Computed properties of BaAlGa (P-6m2)

BaAlGa was derived from BaAlGe (P-6m2) by replacing Ge by Ga.

Structure relaxed by PBEsol in a DFT program. Relaxed separately: the machine-learned potential PET-OMAD-S.

Computing times, on virtual CPUs of a shared Intel Xeon (Granite Rapids) server
Method | k-points | One run
PBEsol | 10×10×7 | 7.8 s on 1 CPU
r2SCAN | 10×10×7 | 22 s on 1 CPU
PET-OMAD-S | n/a | under 1 s on 1 CPU
One run is the wall time to compute the 3-atom cell from scratch, at fixed geometry with those k-points, plus any analysis of its bands, orbitals and charges, which differs between methods.

The plasma energy is the unscreened one, from the bands' slopes on the Fermi surface, which was sampled on a fine grid of its own, and not on the k-mesh. It is not the plasmon's energy, which is shifted by transitions between bands. Among metals that have been measured, Drude fits to optical data mostly come within 10% of such values for simple and noble metals. They are up to about 40% lower for transition metals and their compounds, and lower still for strongly correlated ones. The mean over directions is a root mean square, and can be far from the value in any one direction: here the values in the basal plane and along c differ by a factor of up to 1.7. The resistivity is only the part that phonons cause in a perfect, ordered crystal, by the Boltzmann equation with harmonic phonons and no thermal expansion. In tests, half of 39 compounds measured 1.2 to 2 times PBEsol's, in part from their defects. A third measured more, carbides often several times as much, and a few somewhat less. The mean over directions is the inverse of the mean conductivity, and is near a polycrystal's value.

data_BaAlGa
_symmetry_space_group_name_H-M 'P-6m2'
_symmetry_Int_Tables_number 187
_cell_length_a 4.433
_cell_length_b 4.433
_cell_length_c 5.08
_cell_angle_alpha 90
_cell_angle_beta 90
_cell_angle_gamma 120
loop_
_atom_site_label
_atom_site_fract_x
_atom_site_fract_y
_atom_site_fract_z
Al1 0.6667 0.3333 0.5
Ga1 0.3333 0.6667 0.5
Ba1 0 0 0

Property | PBEsol | PET-OMAD-S
Formation energy (eV/atom) | −0.352 | −0.335
Volume per atom (Å³) | 28.82 | 28.87
Resistivity from phonons at 300 K (mean over directions), in μΩ cm | 114.7 | n/a
Drude plasma energy (mean over directions), in eV | 2.66 | n/a

It has no band gap in PBEsol. r2SCAN in a DFT program disagrees on the resistivity from phonons at 300 K (mean over directions), giving 75.0 μΩ cm.

At 0 K, PBEsol finds no imaginary vibration in a supercell of 54 atoms.